Relaxed structures: ErTiSi

Films of ErTiSi with (001) faces were cut to different thicknesses. Each has the bulk's composition, and bare surfaces. The in-plane lattice was held at the bulk's, and all atoms relaxed.

The (001) surface of ErTiSi (P4/nmm), 7.5 Å film, spin-polarized, relaxed in PBEsol:
6
Lattice="3.9823 0 0 0 3.9823 0 0 0 18.1346" pbc="T T F"
Er 0 1.991 6.515
Si 1.991 0 7.314
Ti 0 0 9.067
Ti 1.991 1.991 9.067
Si 0 1.991 10.821
Er 1.991 0 11.62
